Relaxed structures: MgGeP2

Films of MgGeP2 with (110) faces were cut to different thicknesses. Each has the bulk's composition, and bare surfaces. The in-plane lattice was held at the bulk's, and all atoms relaxed.

The (110) surface of MgGeP2 (I-42d), 4.1 Å film, relaxed in r2SCAN (VASP):
8
Lattice="6.6889 -0.0284 0 -1.7073 6.4674 0 0 0 15.2819" pbc="T T F"
P -0.613 5.429 6.164
P 3.897 2.32 6.783
Ge -0.829 3.507 7.193
Mg 2.918 0.026 7.487
Mg 6.263 0.012 7.795
Ge 2.515 3.493 8.089
P 0.553 2.334 8.499
P 2.731 5.415 9.118

The (110) surface of MgGeP2 (I-42d), 4.1 Å film, relaxed in PBEsol (GPAW):
8
Lattice="6.6783 -0.006 0 -1.6829 6.4628 0 0 0 15.2819" pbc="T T F"
P -0.576 5.43 6.158
P 3.963 2.286 6.778
Ge -0.782 3.504 7.22
Mg 2.797 0.082 7.624
Mg 6.137 0.079 7.658
Ge 2.557 3.501 8.062
P 0.624 2.289 8.504
P 2.763 5.427 9.124

The (110) surface of MgGeP2 (I-42d), 6.1 Å film, relaxed in r2SCAN (VASP):
12
Lattice="6.6889 -0.0284 0 -1.7073 6.4674 0 0 0 17.3241" pbc="T T F"
P -0.67 5.616 6.295
P 3.642 2.626 6.629
Mg 3.316 0.08 6.925
Ge 5.74 3.537 6.994
P 0.393 2.366 8.406
Ge 2.601 3.134 8.662
Mg -1.489 6.298 8.662
P 2.79 5.465 8.919
Ge 3 -0.005 10.33
Mg 5.737 3.209 10.399
P 3.354 2.254 10.695
P -0.623 5.677 11.029

The (110) surface of MgGeP2 (I-42d), 6.1 Å film, relaxed in PBEsol (GPAW):
12
Lattice="6.6783 -0.006 0 -1.6829 6.4628 0 0 0 17.3241" pbc="T T F"
P -0.661 5.641 6.279
P 3.637 2.648 6.607
Mg 3.306 0.099 6.954
Ge 5.744 3.561 6.983
P 0.413 2.35 8.388
Ge 2.621 3.133 8.662
Mg -1.441 6.275 8.662
P 2.825 5.467 8.936
Ge 2.991 0.002 10.341
Mg 5.73 3.232 10.37
P 3.346 2.271 10.718
P -0.631 5.68 11.046

The (110) surface of MgGeP2 (I-42d), 8.2 Å film, relaxed in r2SCAN (VASP):
16
Lattice="6.6889 -0.0284 0 -1.7073 6.4674 0 0 0 19.3664" pbc="T T F"
P -0.745 5.538 6.257
P 3.606 2.599 6.614
Mg 3.178 0.075 6.929
Ge 5.695 3.496 7.079
P 0.349 2.378 8.546
Ge 2.565 3.151 8.612
Mg -1.611 6.292 8.55
P 2.69 5.475 8.83
P 3.544 2.241 10.536
Mg -0.757 3.058 10.816
P -0.505 5.611 10.821
Ge 1.712 6.384 10.755
Ge 6.549 0.263 12.288
Mg 2.325 3.308 12.438
P 2.752 5.833 12.753
P 0.108 2.305 13.11

The (110) surface of MgGeP2 (I-42d), 8.2 Å film, relaxed in PBEsol (GPAW):
16
Lattice="6.6783 -0.006 0 -1.6829 6.4628 0 0 0 19.3664" pbc="T T F"
P -0.741 5.553 6.239
P 3.6 2.622 6.577
Mg 3.158 0.097 6.951
Ge 5.692 3.516 7.078
P 0.364 2.366 8.546
Ge 2.581 3.154 8.6
Mg -1.572 6.273 8.555
P 2.719 5.481 8.837
P 3.56 2.25 10.529
Mg -0.73 3.042 10.812
P -0.477 5.597 10.82
Ge 1.739 6.385 10.767
Ge 6.534 0.285 12.289
Mg 2.316 3.329 12.415
P 2.759 5.854 12.789
P 0.1 2.321 13.128
